Relaxed structures: Hf2ZnC

In Hf2ZnC, one C atom in 8 was replaced by B, Si or P. All runs used one cell of 32 atoms, in which the atoms and the lattice relaxed.

Hf2ZnC (P63/mmc), relaxed in r2SCAN:
{"group": "P6_3/mmc", "cell": {"a": 3.256, "c": 14.217}, "sites": [["C", "2a", 0, 0, 0], ["Hf", "4f", "1/3", "2/3", 0.5888], ["Zn", "2c", "1/3", "2/3", 0.25]]}

Hf2ZnC (P63/mmc), relaxed in PBEsol:
{"group": "P6_3/mmc", "cell": {"a": 3.231, "c": 14.143}, "sites": [["C", "2a", 0, 0, 0], ["Hf", "4f", "1/3", "2/3", 0.0887], ["Zn", "2d", "1/3", "2/3", 0.75]]}

B substituting for C in Hf2ZnC (P63/mmc), 1 in 8, relaxed in r2SCAN:
{"group": "P-3m1", "cell": {"a": 6.534, "c": 14.231}, "sites": [["B", "1a", 0, 0, 0], ["C", "1b", 0, 0, 0.5], ["C", "3e", 0, 0.5, 0], ["C", "3f", 0, 0.5, 0.5], ["Hf", "2d", "1/3", "2/3", 0.0874], ["Hf", "2d", "1/3", "2/3", 0.4124], ["Hf", "6i", 0.1665, 0.333, 0.589], ["Hf", "6i", 0.1687, 0.3374, 0.9095], ["Zn", "2d", "1/3", "2/3", 0.7485], ["Zn", "6i", 0.171, 0.342, 0.2506]]}

B substituting for C in Hf2ZnC (P63/mmc), 1 in 8, relaxed in PBEsol:
{"group": "P-3m1", "cell": {"a": 6.482, "c": 14.15}, "sites": [["B", "1a", 0, 0, 0], ["C", "1b", 0, 0, 0.5], ["C", "3e", 0, 0.5, 0], ["C", "3f", 0, 0.5, 0.5], ["Hf", "2d", "1/3", "2/3", 0.0875], ["Hf", "2d", "1/3", "2/3", 0.4123], ["Hf", "6i", 0.1665, 0.3329, 0.5889], ["Hf", "6i", 0.1689, 0.3379, 0.9094], ["Zn", "2d", "1/3", "2/3", 0.7484], ["Zn", "6i", 0.1704, 0.3408, 0.2505]]}

Si substituting for C in Hf2ZnC (P63/mmc), 1 in 8, relaxed in r2SCAN:
{"group": "P-3m1", "cell": {"a": 6.605, "c": 14.224}, "sites": [["C", "1b", 0, 0, 0.5], ["C", "3e", 0, 0.5, 0], ["C", "3f", 0, 0.5, 0.5], ["Hf", "2d", "1/3", "2/3", 0.0857], ["Hf", "2d", "1/3", "2/3", 0.4142], ["Hf", "6i", 0.1664, 0.3328, 0.5884], ["Hf", "6i", 0.1787, 0.3575, 0.9039], ["Si", "1a", 0, 0, 0], ["Zn", "2d", "1/3", "2/3", 0.7426], ["Zn", "6i", 0.1773, 0.3546, 0.2511]]}

Si substituting for C in Hf2ZnC (P63/mmc), 1 in 8, relaxed in PBEsol:
{"group": "P-3m1", "cell": {"a": 6.555, "c": 14.134}, "sites": [["C", "1b", 0, 0, 0.5], ["C", "3e", 0, 0.5, 0], ["C", "3f", 0, 0.5, 0.5], ["Hf", "2d", "1/3", "2/3", 0.0859], ["Hf", "2d", "1/3", "2/3", 0.4137], ["Hf", "6i", 0.1665, 0.3329, 0.5881], ["Hf", "6i", 0.1795, 0.359, 0.9037], ["Si", "1a", 0, 0, 0], ["Zn", "2d", "1/3", "2/3", 0.7422], ["Zn", "6i", 0.1747, 0.3493, 0.2511]]}

P substituting for C in Hf2ZnC (P63/mmc), 1 in 8, relaxed in r2SCAN:
{"group": "P-3m1", "cell": {"a": 6.591, "c": 14.189}, "sites": [["C", "1b", 0, 0, 0.5], ["C", "3e", 0, 0.5, 0], ["C", "3f", 0, 0.5, 0.5], ["Hf", "2d", "1/3", "2/3", 0.0873], ["Hf", "2d", "1/3", "2/3", 0.4133], ["Hf", "6i", 0.1664, 0.3328, 0.5884], ["Hf", "6i", 0.1771, 0.3542, 0.905], ["P", "1a", 0, 0, 0], ["Zn", "2d", "1/3", "2/3", 0.7441], ["Zn", "6i", 0.1741, 0.3483, 0.2507]]}

P substituting for C in Hf2ZnC (P63/mmc), 1 in 8, relaxed in PBEsol:
{"group": "P-3m1", "cell": {"a": 6.541, "c": 14.11}, "sites": [["C", "1b", 0, 0, 0.5], ["C", "3e", 0, 0.5, 0], ["C", "3f", 0, 0.5, 0.5], ["Hf", "2d", "1/3", "2/3", 0.0875], ["Hf", "2d", "1/3", "2/3", 0.4129], ["Hf", "6i", 0.1665, 0.333, 0.5882], ["Hf", "6i", 0.1775, 0.3549, 0.9051], ["P", "1a", 0, 0, 0], ["Zn", "2d", "1/3", "2/3", 0.7439], ["Zn", "6i", 0.1717, 0.3434, 0.2507]]}
